FeCo2Pt6Ni3 (C2/m)

This crystal was built from FePt2Ni (P4/mmm) by replacing 66.7% of the Fe by Co in an ordered pattern.

How was it computed?
Structure relaxed by r2SCAN in a DFT program. Relaxed separately: PBEsol and the machine-learned potential SevenNet-0.

Computing times, on virtual CPUs of a shared AMD EPYC server
Method | k-points | One run
r2SCAN | 7×7×5 | 3.6 min on 2 CPUs
PBEsol | 7×7×5 | 1.8 min on 2 CPUs
SevenNet-0 | n/a | under 1 s on 1 CPU
PBEsol+DMFT (w2dynamics) | 8×8×6 | not given
One run is the wall time to compute the 12-atom cell from scratch, at fixed geometry with those k-points, plus any analysis of its bands, orbitals and charges, which differs between methods. DMFT's k-points and times are for primitive cells, which can have fewer atoms, and one run covers its bands and all the iterations of its loop.

r2SCAN tends to overstate a metal's moments. The density of states is a broadened average over interpolated bands, and can be 20% or more from the value at the Fermi level itself. Bulk FeCo2Pt6Ni3 was computed with parallel spins. At its relaxed geometry under PBEsol, the lower of two antiparallel starts ends within 15 meV per magnetic atom, so the true order is left open.

Where are the atoms?
data_FeCo2Pt6Ni3
_symmetry_space_group_name_H-M 'C2/m'
_symmetry_Int_Tables_number 12
_cell_length_a 9.07
_cell_length_b 5.436
_cell_length_c 6.527
_cell_angle_alpha 90
_cell_angle_beta 93.18
_cell_angle_gamma 90
loop_
_atom_site_label
_atom_site_fract_x
_atom_site_fract_y
_atom_site_fract_z
Fe1 0 0 0
Co1 0.3328 0 0.3339
Ni1 0.1677 0 0.6655
Ni2 0 0.5 0
Pt1 0.25 0.25 0
Pt2 0.0824 0.2499 0.3325

What is known of its stability?
At 0 K, PBEsol finds no imaginary vibration at the zone centre. Its r2SCAN energy of mixing from FePt2Ni and CoPt2Ni in the P4/mmm structure is +5 meV/atom.

What does the calculation predict?
Property | r2SCAN | PBEsol | SevenNet-0
Formation energy (eV/atom) | −0.197 | −0.105 | −0.105
Spin moment per atom (μB) | 1.06 | 0.96 | n/a
Volume per atom (Å³) | 13.39 | 13.01 | 13.51
Bulk modulus (GPa) | n/a | 249 | 223
Density of states within 0.4 eV of E_F (states/eV per atom) | 0.73 | 1.21 | n/a
Shear modulus (GPa) | n/a | 112 | 69

It has no band gap in r2SCAN, and the states at the Fermi level are mainly Ni d, Pt d and Co d. Dynamical mean-field theory (PBEsol+DMFT in w2dynamics; U = 7.3 eV and J = 0.88 eV on Co d; U = 6.6 eV and J = 0.82 eV on Fe d; U = 8.5 eV and J = 0.93 eV on Ni d) describes the paramagnet at 600 K. Such results depend on U and J. The paramagnet is a metal whose carriers scatter off the localised d electrons of Fe, so no mass enhancement is given. It has unscreened d moments of up to 2.9 μB.